Relaxed structures: In3Se2

Films of In3Se2 with (100) faces were cut to different thicknesses. Each has the bulk's composition, and bare surfaces. The in-plane lattice was held at the bulk's, and all atoms relaxed.

The (100) surface of In3Se2 (Fdd2), 6.1 Å film, relaxed in PBEsol:
10
Lattice="6.2623 0 0 -3.1311 6.5924 0 0 0 18.535" pbc="T T F"
Se -0.555 5.248 6.449
In 1.925 1.267 7.39
In 1.684 4.942 7.863
Se 5.282 1.154 8.172
In -1.82 3.87 8.321
In 2.876 0.574 10.214
Se 0.585 4.45 10.363
In 0.118 1.646 10.672
In 3.491 4.563 11.145
Se 4.142 1.952 12.086

The (100) surface of In3Se2 (Fdd2), 9.1 Å film, relaxed in PBEsol:
15
Lattice="6.2623 0 0 -3.1311 6.5924 0 0 0 21.568" pbc="T T F"
Se -0.767 5.606 6.431
In 1.774 5.287 7.265
In 4.258 3.789 8.036
In 2.195 1.168 8.092
Se 5.627 1.318 8.207
Se 0.764 4.439 9.796
In 3.264 4.66 10.75
In 2.533 0 10.784
In 0.133 1.932 10.818
Se 3.896 2.153 11.772
Se 2.496 5.275 13.361
In 1.127 2.803 13.532
In -0.936 5.424 13.476
In 4.905 1.305 14.303
Se 2.364 0.987 15.137

The (100) surface of In3Se2 (Fdd2), 12.1 Å film, relaxed in PBEsol:
20
Lattice="6.2623 0 0 -3.1311 6.5924 0 0 0 24.601" pbc="T T F"
Se -0.541 5.639 6.147
In 1.881 5.329 7.194
Se 5.059 1.614 7.61
In 2.411 1.05 8.104
In -1.712 4.258 8.062
Se 0.772 4.397 9.657
In 0.093 1.435 10.075
In 3.314 4.822 10.732
Se 3.628 1.925 11.423
In -0.309 5.789 11.797
In 1.257 2.493 12.804
Se 2.062 5.221 13.178
In 4.88 1.526 13.869
In -1.473 4.731 14.526
Se 2.338 1.101 14.944
In -0.147 0.962 16.539
In 0.846 4.347 16.497
Se 3.494 4.91 16.991
In 3.446 2.032 17.407
Se 1.024 2.343 18.454
